Relaxed structures: Ba2SnTiO6

Biaxial strain was applied to Ba2SnTiO6 in the (001) plane. Positive strain is tensile. The atoms and the rest of the lattice relaxed, so that the only stress is the imposed one.

Ba2SnTiO6 (P4/mmm), -1% biaxial strain in the (001) plane, relaxed in PBE (VASP):
{"group": "P4/mmm", "cell": {"a": 4.078, "c": 8.255}, "sites": [["Ba", "2g", 0, 0, 0.2421], ["O", "2e", 0, 0.5, 0.5], ["O", "2f", 0, 0.5, 0], ["O", "2h", 0.5, 0.5, 0.2401], ["Sn", "1d", 0.5, 0.5, 0.5], ["Ti", "1c", 0.5, 0.5, 0]]}

Ba2SnTiO6 (P4/mmm), -2% biaxial strain in the (001) plane, relaxed in PBE (VASP):
{"group": "P4/mmm", "cell": {"a": 4.037, "c": 8.316}, "sites": [["Ba", "2g", 0, 0, 0.2421], ["O", "2e", 0, 0.5, 0.5], ["O", "2f", 0, 0.5, 0], ["O", "2h", 0.5, 0.5, 0.2401], ["Sn", "1d", 0.5, 0.5, 0.5], ["Ti", "1c", 0.5, 0.5, 0]]}

Ba2SnTiO6 (P4/mmm), -3% biaxial strain in the (001) plane, relaxed in PBE (VASP):
{"group": "P4/mmm", "cell": {"a": 3.996, "c": 8.382}, "sites": [["Ba", "2g", 0, 0, 0.2421], ["O", "2e", 0, 0.5, 0.5], ["O", "2f", 0, 0.5, 0], ["O", "2h", 0.5, 0.5, 0.24], ["Sn", "1d", 0.5, 0.5, 0.5], ["Ti", "1c", 0.5, 0.5, 0]]}

Ba2SnTiO6 (P4/mmm), -3% biaxial strain in the (001) plane, other dimensions held, relaxed in PBE (VASP):
{"group": "P4/mmm", "cell": {"a": 3.996, "c": 8.197}, "sites": [["Ba", "2g", 0, 0, 0.2427], ["O", "2e", 0, 0.5, 0.5], ["O", "2f", 0, 0.5, 0], ["O", "2h", 0.5, 0.5, 0.2405], ["Sn", "1d", 0.5, 0.5, 0.5], ["Ti", "1c", 0.5, 0.5, 0]]}
